Sr6Rh2Ag (P-31m)

The starting structure is a calculated one from the Alexandria database (agm005700838).

Method
Structure relaxed by r2SCAN in our DFT code. Also run on that structure: the hybrid HSE06 (our DFT code). Relaxed separately: PBEsol (our DFT code) and the machine-learned potential SevenNet-0.

Computing times, on virtual CPUs of a shared AMD EPYC server
Method | k-points | One run
r2SCAN (our DFT code) | 5×5×5 | 74 s on 1 CPU
r2SCAN (VASP) | 5×5×5 | not given
PBEsol (our DFT code) | 5×5×5 | 43 s on 1 CPU
r2SCAN (our DFT code, second run) | 5×5×5 | 46 s on 1 CPU
HSE06 (our DFT code) | 5×5×5 | 45 s on 8 CPUs
SevenNet-0 | n/a | under 1 s on 1 CPU
One run is the wall time to compute the 9-atom cell from scratch, at fixed geometry with those k-points, plus any analysis of its bands, orbitals and charges, which differs between methods.

HSE06 tends to make a metal's bands too wide and its moments too large, so a GGA is often nearer to measurement. The density of states is a broadened average over interpolated bands, and can be 20% or more from the value at the Fermi level itself.

Structure
data_Sr6Rh2Ag
_symmetry_space_group_name_H-M 'P-31m'
_symmetry_Int_Tables_number 162
_cell_length_a 7.47
_cell_length_b 7.47
_cell_length_c 7.245
_cell_angle_alpha 90
_cell_angle_beta 90
_cell_angle_gamma 120
loop_
_atom_site_label
_atom_site_fract_x
_atom_site_fract_y
_atom_site_fract_z
Sr1 0 0.3491 0.2281
Rh1 0.3333 0.6667 0
Ag1 0 0 0.5

Stability
At 0 K, PBEsol finds no imaginary vibration at the zone centre.

Properties
Formation energy (eV/atom): r2SCAN gives −0.169, PBEsol gives −0.118, SevenNet-0 gives −0.207
Volume per atom (Å³): r2SCAN gives 38.91, PBEsol gives 37.11, SevenNet-0 gives 40.11
Bulk modulus (GPa): PBEsol gives 23, SevenNet-0 gives 21
Density of states at E_F (states/eV per atom): r2SCAN gives 0.56, HSE06 gives 0.48, PBEsol gives 0.59
Shear modulus (GPa): PBEsol gives 10, SevenNet-0 gives 9
Debye temperature from elasticity (K): PBEsol gives 152, SevenNet-0 gives 145
Highest phonon at Γ (cm⁻¹): PBEsol gives 136, SevenNet-0 gives 141

It has no band gap in r2SCAN. It has none in HSE06 either.